Relaxed structures: LiCuAl2Se4

In LiCuAl2Se4, a fraction x of the Al atoms was replaced by Ga. Every composition used one cell of 8 atoms with 2 of these sites, and the atoms and the lattice relaxed.

LiCuAl2Se4 (I-42m), relaxed in PBEsol (Quantum ESPRESSO):
{"group": "I-42m", "cell": {"a": 5.499, "c": 11.525}, "sites": [["Al", "4d", 0, 0.5, 0.25], ["Cu", "2b", 0, 0, 0.5], ["Li", "2a", 0, 0, 0], ["Se", "8i", 0.245, 0.245, 0.626]]}

LiCuAl2Se4 (I-42m), relaxed in PBEsol+U (VASP):
{"group": "I-42m", "cell": {"a": 5.495, "c": 11.604}, "sites": [["Al", "4d", 0, 0.5, 0.25], ["Cu", "2b", 0, 0, 0.5], ["Li", "2a", 0, 0, 0], ["Se", "8i", 0.2449, 0.2449, 0.6267]]}

LiCuAl2Se4 (I-42m), relaxed in r2SCAN (GPAW):
{"group": "I-42m", "cell": {"a": 5.522, "c": 11.659}, "sites": [["Al", "4d", 0, 0.5, 0.25], ["Cu", "2b", 0, 0, 0.5], ["Li", "2a", 0, 0, 0], ["Se", "8i", 0.2454, 0.2454, 0.6283]]}

LiCuAl2Se4 (I-42m), relaxed in SCAN+rVV10 (VASP):
{"group": "I-42m", "cell": {"a": 5.488, "c": 11.566}, "sites": [["Al", "4d", 0, 0.5, 0.25], ["Cu", "2b", 0, 0, 0.5], ["Li", "2a", 0, 0, 0], ["Se", "8i", 0.2457, 0.2457, 0.6273]]}

LiCuAl2Se4 (I-42m), relaxed in r2SCANh (VASP):
{"group": "I-42m", "cell": {"a": 5.501, "c": 11.643}, "sites": [["Al", "4d", 0, 0.5, 0.25], ["Cu", "2b", 0, 0, 0.5], ["Li", "2a", 0, 0, 0], ["Se", "8i", 0.246, 0.246, 0.6286]]}

LiCuAl2Se4 (I-42m), relaxed in PBEsol+D3 (SIESTA):
{"group": "I-42m", "cell": {"a": 5.48, "c": 11.483}, "sites": [["Al", "4d", 0, 0.5, 0.25], ["Cu", "2b", 0, 0, 0.5], ["Li", "2a", 0, 0, 0], ["Se", "8i", 0.2483, 0.2483, 0.6256]]}

LiCuAlGaSe4 (I-4), relaxed in PBEsol+U (VASP):
{"group": "I-4", "cell": {"a": 5.504, "c": 11.595}, "sites": [["Al", "2c", 0, 0.5, 0.25], ["Cu", "2b", 0, 0, 0.5], ["Ga", "2d", 0, 0.5, 0.75], ["Li", "2a", 0, 0, 0], ["Se", "8g", 0.2433, 0.7538, 0.3743]]}

LiCuAlGaSe4 (I-4), relaxed in r2SCAN (GPAW):
{"group": "I-4", "cell": {"a": 5.533, "c": 11.669}, "sites": [["Al", "2c", 0, 0.5, 0.25], ["Cu", "2b", 0, 0, 0.5], ["Ga", "2d", 0, 0.5, 0.75], ["Li", "2a", 0, 0, 0], ["Se", "8g", 0.2432, 0.7528, 0.373]]}

LiCuAlGaSe4 (I-4), relaxed in SCAN+rVV10 (VASP):
{"group": "I-4", "cell": {"a": 5.501, "c": 11.572}, "sites": [["Al", "2c", 0, 0.5, 0.25], ["Cu", "2b", 0, 0, 0.5], ["Ga", "2d", 0, 0.5, 0.75], ["Li", "2a", 0, 0, 0], ["Se", "8g", 0.2431, 0.7524, 0.3741]]}

LiCuAlGaSe4 (I-4), relaxed in r2SCANh (VASP):
{"group": "I-4", "cell": {"a": 5.509, "c": 11.653}, "sites": [["Al", "2c", 0, 0.5, 0.25], ["Cu", "2b", 0, 0, 0.5], ["Ga", "2d", 0, 0.5, 0.75], ["Li", "2a", 0, 0, 0], ["Se", "8g", 0.244, 0.7523, 0.3726]]}

LiCuAlGaSe4 (I-4), relaxed in HSE06 (VASP):
{"group": "I-4", "cell": {"a": 5.524, "c": 11.743}, "sites": [["Al", "2c", 0, 0.5, 0.25], ["Cu", "2b", 0, 0, 0.5], ["Ga", "2d", 0, 0.5, 0.75], ["Li", "2a", 0, 0, 0], ["Se", "8g", 0.2447, 0.7512, 0.3719]]}

LiCuAlGaSe4 (I-4), relaxed in PBEsol+D3 (SIESTA):
{"group": "I-4", "cell": {"a": 5.496, "c": 11.466}, "sites": [["Al", "2c", 0, 0.5, 0.25], ["Cu", "2b", 0, 0, 0.5], ["Ga", "2d", 0, 0.5, 0.75], ["Li", "2a", 0, 0, 0], ["Se", "8g", 0.2462, 0.7499, 0.3758]]}

LiCuGa2Se4 (I-42m), relaxed in PBEsol (Quantum ESPRESSO):
{"group": "I-42m", "cell": {"a": 5.525, "c": 11.493}, "sites": [["Cu", "2b", 0, 0, 0.5], ["Ga", "4d", 0, 0.5, 0.25], ["Li", "2a", 0, 0, 0], ["Se", "8i", 0.2445, 0.2445, 0.6237]]}

LiCuGa2Se4 (I-42m), relaxed in r2SCAN (GPAW):
{"group": "I-42m", "cell": {"a": 5.548, "c": 11.658}, "sites": [["Cu", "2b", 0, 0, 0.5], ["Ga", "4d", 0, 0.5, 0.25], ["Li", "2a", 0, 0, 0], ["Se", "8i", 0.2449, 0.2449, 0.6257]]}

LiCuGa2Se4 (I-42m), relaxed in PBEsol+D3 (SIESTA):
{"group": "I-42m", "cell": {"a": 5.517, "c": 11.428}, "sites": [["Cu", "2b", 0, 0, 0.5], ["Ga", "4d", 0, 0.5, 0.25], ["Li", "2a", 0, 0, 0], ["Se", "8i", 0.2479, 0.2479, 0.6229]]}
